Relaxed structures: In3GaSe3S

One point defect at a time was put into In3GaSe3S: Se-on-S antisite; S-on-Se antisite (site 3 of 3); In-on-Se antisite (site 3 of 3). The perfect cell has 32 atoms. Its lattice was held, and the atoms relaxed.

In3GaSe3S (P3m1), relaxed in r2SCAN+D3(BJ):
{"group": "P3m1", "cell": {"a": 3.914, "c": 16.575}, "sites": [["Ga", "1b", "1/3", "2/3", 0.0785], ["In", "1b", "1/3", "2/3", 0.9206], ["In", "1c", "2/3", "1/3", 0.4175], ["In", "1c", "2/3", "1/3", 0.5851], ["S", "1a", 0, 0, 0.852], ["Se", "1a", 0, 0, 0.1442], ["Se", "1b", "1/3", "2/3", 0.3374], ["Se", "1b", "1/3", "2/3", 0.6647]]}

A neutral Se-on-S antisite in In3GaSe3S (P3m1), 32-atom cell, relaxed in r2SCAN+D3(BJ):
{"group": "P3m1", "cell": {"a": 7.829, "c": 16.575}, "sites": [["Ga", "1b", "1/3", "2/3", 0.0796], ["Ga", "3d", 0.334, 0.167, 0.08], ["In", "1b", "1/3", "2/3", 0.9216], ["In", "1c", "2/3", "1/3", 0.4159], ["In", "1c", "2/3", "1/3", 0.5831], ["In", "3d", 0.1668, 0.3336, 0.417], ["In", "3d", 0.1669, 0.3339, 0.5847], ["In", "3d", 0.3364, 0.1682, 0.9224], ["S", "3d", 0.5001, 0.0002, 0.8532], ["Se", "1a", 0, 0, 0.145], ["Se", "1a", 0, 0, 0.8437], ["Se", "1b", "1/3", "2/3", 0.3369], ["Se", "1b", "1/3", "2/3", 0.6647], ["Se", "3d", 0.0004, 0.5002, 0.1456], ["Se", "3d", 0.3325, 0.1663, 0.3368], ["Se", "3d", 0.3348, 0.1674, 0.6635]]}

A neutral S-on-Se antisite (site 3 of 3) in In3GaSe3S (P3m1), 32-atom cell, relaxed in r2SCAN+D3(BJ):
{"group": "P3m1", "cell": {"a": 7.829, "c": 16.575}, "sites": [["Ga", "1a", 0, 0, 0.079], ["Ga", "3d", 0.0004, 0.5002, 0.0791], ["In", "1a", 0, 0, 0.921], ["In", "1b", "1/3", "2/3", 0.4169], ["In", "1b", "1/3", "2/3", 0.5846], ["In", "3d", 0.0003, 0.5001, 0.9211], ["In", "3d", 0.3303, 0.1652, 0.416], ["In", "3d", 0.3328, 0.1664, 0.5839], ["S", "1a", 0, 0, 0.346], ["S", "1c", "2/3", "1/3", 0.8526], ["S", "3d", 0.1667, 0.3334, 0.8522], ["Se", "1a", 0, 0, 0.6639], ["Se", "1c", "2/3", "1/3", 0.1444], ["Se", "3d", 0.0004, 0.5002, 0.3365], ["Se", "3d", 0.1664, 0.3329, 0.1449], ["Se", "3d", 0.5003, 0.0006, 0.6636]]}

A neutral S-on-Se antisite (site 3 of 3) in In3GaSe3S (P3m1), 32-atom cell, relaxed in PBE+D3(BJ):
{"group": "P3m1", "cell": {"a": 7.857, "c": 16.344}, "sites": [["Ga", "1a", 0, 0, 0.0806], ["Ga", "3d", 0.0006, 0.5003, 0.0807], ["In", "1a", 0, 0, 0.9197], ["In", "1b", "1/3", "2/3", 0.4155], ["In", "1b", "1/3", "2/3", 0.586], ["In", "3d", 0.0004, 0.5002, 0.9198], ["In", "3d", 0.3302, 0.1651, 0.4143], ["In", "3d", 0.3326, 0.1663, 0.5849], ["S", "1a", 0, 0, 0.3421], ["S", "1c", "2/3", "1/3", 0.8495], ["S", "3d", 0.1667, 0.3334, 0.8489], ["Se", "1a", 0, 0, 0.6674], ["Se", "1c", "2/3", "1/3", 0.1482], ["Se", "3d", 0.0006, 0.5003, 0.3325], ["Se", "3d", 0.1664, 0.3328, 0.1489], ["Se", "3d", 0.5004, 0.0009, 0.667]]}

A neutral In-on-Se antisite (site 3 of 3) in In3GaSe3S (P3m1), 32-atom cell, spin-polarized, relaxed in r2SCAN+D3(BJ):
{"group": "P3m1", "cell": {"a": 7.829, "c": 16.575}, "sites": [["Ga", "1a", 0, 0, 0.0762], ["Ga", "3d", 0.5011, 0.0021, 0.0794], ["In", "1a", 0, 0, 0.2948], ["In", "1a", 0, 0, 0.9189], ["In", "1b", "1/3", "2/3", 0.4184], ["In", "1b", "1/3", "2/3", 0.5866], ["In", "3d", 0.3206, 0.1603, 0.4194], ["In", "3d", 0.3388, 0.1694, 0.5881], ["In", "3d", 0.5005, 0.0009, 0.9211], ["S", "1c", "2/3", "1/3", 0.8521], ["S", "3d", 0.1673, 0.3347, 0.8527], ["Se", "1a", 0, 0, 0.6645], ["Se", "1c", "2/3", "1/3", 0.1461], ["Se", "3d", 0.0033, 0.5017, 0.6688], ["Se", "3d", 0.1654, 0.3307, 0.1449], ["Se", "3d", 0.5012, 0.0024, 0.3398]]}

A neutral In-on-Se antisite (site 3 of 3) in In3GaSe3S (P3m1), 32-atom cell, spin-polarized, relaxed in PBE+D3(BJ):
{"group": "P3m1", "cell": {"a": 7.857, "c": 16.344}, "sites": [["Ga", "1b", "1/3", "2/3", 0.0763], ["Ga", "3d", 0.3307, 0.1654, 0.0827], ["In", "1b", "1/3", "2/3", 0.2921], ["In", "1b", "1/3", "2/3", 0.9162], ["In", "1c", "2/3", "1/3", 0.4163], ["In", "1c", "2/3", "1/3", 0.5872], ["In", "3d", 0.1642, 0.3283, 0.5881], ["In", "3d", 0.1738, 0.3475, 0.4163], ["In", "3d", 0.3321, 0.166, 0.921], ["S", "1a", 0, 0, 0.8496], ["S", "3d", 0.5015, 0.0029, 0.8499], ["Se", "1a", 0, 0, 0.1514], ["Se", "1b", "1/3", "2/3", 0.6672], ["Se", "3d", 0.0057, 0.5028, 0.1498], ["Se", "3d", 0.3314, 0.1657, 0.3354], ["Se", "3d", 0.336, 0.168, 0.6713]]}
